Relaxed structures: IrPtO4

Films of IrPtO4 with (100) faces were cut to different thicknesses. Each has the bulk's composition, and bare surfaces. Indices refer to the conventional cell of the ordered crystal (Cmmm). On the tetragonal axes of the simpler crystal in which Ir and Pt aren't told apart, (100) is of the type {110}. The in-plane lattice was held at the bulk's, and all atoms relaxed.

IrPtO4 (Cmmm), relaxed in PBE (Quantum ESPRESSO):
{"group": "Cmmm", "cell": {"a": 6.416, "b": 6.449, "c": 3.202}, "sites": [["Ir", "2c", 0, 0.5, 0.5], ["O", "4g", 0.1885, 0.5, 0], ["O", "4j", 0, 0.1946, 0.5], ["Pt", "2a", 0, 0, 0]]}

The (100) surface of IrPtO4 (Cmmm), 6.4 Å film, relaxed in PBE (Quantum ESPRESSO):
12
Lattice="6.4493 0 0 0 3.2018 0 0 0 18.6474" pbc="T T F"
O 0 0 5.935
Pt 3.225 0 7.107
Ir 0 1.601 7.1
O 1.993 1.601 7.098
O 4.456 1.601 7.098
O 0 0 8.272
O 3.225 0 10.375
Pt 0 0 11.54
O 1.232 1.601 11.549
Ir 3.225 1.601 11.547
O 5.218 1.601 11.549
O 3.225 0 12.713

The (100) surface of IrPtO4 (Cmmm), 9.7 Å film, relaxed in PBE (Quantum ESPRESSO):
18
Lattice="6.4493 0 0 0 3.2018 0 0 0 21.8645" pbc="T T F"
O 0 0 6.483
O 1.979 1.601 7.479
O 4.471 1.601 7.479
Pt 3.225 0 7.605
Ir 0 1.601 7.651
O 0 0 8.888
O 3.225 0 9.76
Pt 0 0 10.932
O 1.255 1.601 10.932
Ir 3.225 1.601 10.932
O 5.194 1.601 10.932
O 3.225 0 12.105
O 0 0 12.976
Ir 0 1.601 14.213
Pt 3.225 0 14.259
O 1.979 1.601 14.386
O 4.471 1.601 14.386
O 0 0 15.381

The (100) surface of IrPtO4 (Cmmm), 12.9 Å film, relaxed in PBE (Quantum ESPRESSO):
24
Lattice="6.4493 0 0 0 3.2018 0 0 0 25.0816" pbc="T T F"
O 0 0 6.42
Pt 3.225 0 7.545
O 1.978 1.601 7.468
O 4.471 1.601 7.468
Ir 0 1.601 7.586
O 0 0 8.82
O 3.225 0 9.846
Pt 0 0 10.85
O 1.257 1.601 10.891
O 5.192 1.601 10.891
Ir 3.225 1.601 11.016
O 3.225 0 12.231
O 0 0 12.851
Ir 0 1.601 14.066
Pt 3.225 0 14.231
O 1.967 1.601 14.191
O 4.482 1.601 14.191
O 0 0 15.235
O 3.225 0 16.262
Pt 0 0 17.536
Ir 3.225 1.601 17.496
O 1.246 1.601 17.613
O 5.203 1.601 17.613
O 3.225 0 18.662
